Relaxed structures: HfZr2O6

A uniaxial stress strained HfZr2O6 along [001]. Positive strain is tensile. Indices refer to the conventional cell of the ordered crystal (C2). On the hexagonal axes of the simpler crystal in which Zr and Hf aren't told apart, [001] is of the type <0001>. The atoms and the rest of the lattice relaxed, so that the only stress is the imposed one.

HfZr2O6 (C2), -1% uniaxial strain along [001], relaxed in PBE (GPAW):
{"group": "C2", "cell": {"a": 10.798, "b": 6.237, "c": 6.753, "beta": 90.04}, "sites": [["Hf", "2a", 0, 0.5038, 0], ["O", "4c", 0.1043, 0.3252, 0.1718], ["O", "4c", 0.1105, 0.6817, 0.8379], ["O", "4c", 0.2152, 0.9931, 0.4945], ["Zr", "4c", 0.2483, 0.2481, 0.3334]]}

HfZr2O6 (C2), -2% uniaxial strain along [001], relaxed in PBE (GPAW):
{"group": "C2", "cell": {"a": 10.845, "b": 6.264, "c": 6.684, "beta": 90.03}, "sites": [["Hf", "2a", 0, 0.504, 0], ["O", "4c", 0.1042, 0.3253, 0.172], ["O", "4c", 0.1105, 0.6818, 0.838], ["O", "4c", 0.2151, 0.9929, 0.4943], ["Zr", "4c", 0.2482, 0.248, 0.3334]]}

HfZr2O6 (C2), -3% uniaxial strain along [001], relaxed in PBE (GPAW):
{"group": "C2", "cell": {"a": 10.89, "b": 6.292, "c": 6.616, "beta": 90.02}, "sites": [["Hf", "2a", 0, 0.5039, 0], ["O", "4c", 0.1041, 0.3253, 0.1722], ["O", "4c", 0.1105, 0.6817, 0.838], ["O", "4c", 0.215, 0.993, 0.4944], ["Zr", "4c", 0.2482, 0.248, 0.3335]]}

HfZr2O6 (C2), -3% uniaxial strain along [001], other dimensions held, relaxed in PBE (GPAW):
{"group": "C2", "cell": {"a": 10.754, "b": 6.21, "c": 6.616, "beta": 90.03}, "sites": [["Hf", "2a", 0, 0.4815, 0], ["O", "4c", 0.0907, 0.6637, 0.8083], ["O", "4c", 0.1229, 0.3038, 0.1423], ["O", "4c", 0.2141, 0.0324, 0.5248], ["Zr", "4c", 0.2407, 0.7593, 0.6666]]}
